Relaxed structures: Rb2GeSe3

A uniaxial stress strained Rb2GeSe3 along [001]. Positive strain is tensile. The atoms and the rest of the lattice relaxed, so that the only stress is the imposed one.

Rb2GeSe3 (C2/m), -0.8% uniaxial strain along [001], relaxed in PBEsol (GPAW):
{"group": "C2/m", "cell": {"a": 13.851, "b": 7.075, "c": 9.906, "beta": 124.06}, "sites": [["Ge", "4i", 0.1202, 0, 0.1853], ["Rb", "4i", 0.0882, 0.5, 0.3727], ["Rb", "4i", 0.1866, 0, 0.8174], ["Se", "4g", 0, 0.2544, 0], ["Se", "4i", 0.1129, 0, 0.4125], ["Se", "4i", 0.199, 0.5, 0.7762]]}

Rb2GeSe3 (C2/m), -1.6% uniaxial strain along [001], relaxed in PBEsol (GPAW):
{"group": "C2/m", "cell": {"a": 13.813, "b": 7.08, "c": 9.826, "beta": 123.6}, "sites": [["Ge", "4i", 0.1204, 0, 0.1852], ["Rb", "4i", 0.0885, 0.5, 0.3729], ["Rb", "4i", 0.1849, 0, 0.816], ["Se", "4g", 0, 0.2539, 0], ["Se", "4i", 0.1131, 0, 0.4143], ["Se", "4i", 0.1991, 0.5, 0.7775]]}

Rb2GeSe3 (C2/m), -2.4% uniaxial strain along [001], relaxed in PBEsol (GPAW):
{"group": "C2/m", "cell": {"a": 13.77, "b": 7.087, "c": 9.746, "beta": 123.13}, "sites": [["Ge", "4i", 0.1206, 0, 0.1851], ["Rb", "4i", 0.0887, 0.5, 0.373], ["Rb", "4i", 0.1832, 0, 0.8148], ["Se", "4g", 0, 0.2533, 0], ["Se", "4i", 0.1133, 0, 0.4161], ["Se", "4i", 0.1989, 0.5, 0.7786]]}

Rb2GeSe3 (C2/m), -2.4% uniaxial strain along [001], other dimensions held, relaxed in PBEsol (GPAW):
{"group": "C2/m", "cell": {"a": 13.78, "b": 7.07, "c": 9.746, "beta": 123.83}, "sites": [["Ge", "4i", 0.1212, 0, 0.1865], ["Rb", "4i", 0.0875, 0.5, 0.3709], ["Rb", "4i", 0.1848, 0, 0.8152], ["Se", "4g", 0, 0.2544, 0], ["Se", "4i", 0.1141, 0, 0.4174], ["Se", "4i", 0.1982, 0.5, 0.7766]]}
